Relaxed structures: Hf6Ni16Ge7

In Hf6Ni16Ge7, one Ge atom in 7 (site 2 of 2) was replaced by As, In or Sn. All runs used one cell of 29 atoms, in which the atoms and the lattice relaxed.

Hf6Ni16Ge7 (Fm-3m), relaxed in PBEsol (VASP):
{"group": "Fm-3m", "cell": {"a": 11.46}, "sites": [["Ge", "4a", 0, 0, 0], ["Ge", "24d", 0, 0.25, 0.25], ["Hf", "24e", 0, 0, 0.2948], ["Ni", "32f", 0.1185, 0.1185, 0.1185], ["Ni", "32f", 0.168, 0.168, 0.332]]}

As substituting for Ge (site 2 of 2) in Hf6Ni16Ge7 (Fm-3m), 1 in 7, relaxed in PBEsol (VASP):
{"group": "Fm-3m", "cell": {"a": 11.459}, "sites": [["As", "4a", 0, 0, 0], ["Ge", "24d", 0, 0.25, 0.25], ["Hf", "24e", 0, 0, 0.2961], ["Ni", "32f", 0.1177, 0.1177, 0.1177], ["Ni", "32f", 0.1682, 0.1682, 0.3318]]}

In substituting for Ge (site 2 of 2) in Hf6Ni16Ge7 (Fm-3m), 1 in 7, relaxed in PBEsol (VASP):
{"group": "Fm-3m", "cell": {"a": 11.538}, "sites": [["Ge", "24d", 0, 0.25, 0.25], ["Hf", "24e", 0, 0, 0.2937], ["In", "4a", 0, 0, 0], ["Ni", "32f", 0.1238, 0.1238, 0.1238], ["Ni", "32f", 0.1667, 0.1667, 0.3333]]}

Sn substituting for Ge (site 2 of 2) in Hf6Ni16Ge7 (Fm-3m), 1 in 7, relaxed in PBEsol (VASP):
{"group": "Fm-3m", "cell": {"a": 11.535}, "sites": [["Ge", "24d", 0, 0.25, 0.25], ["Hf", "24e", 0, 0, 0.2946], ["Ni", "32f", 0.1232, 0.1232, 0.1232], ["Ni", "32f", 0.1669, 0.1669, 0.3331], ["Sn", "4a", 0, 0, 0]]}
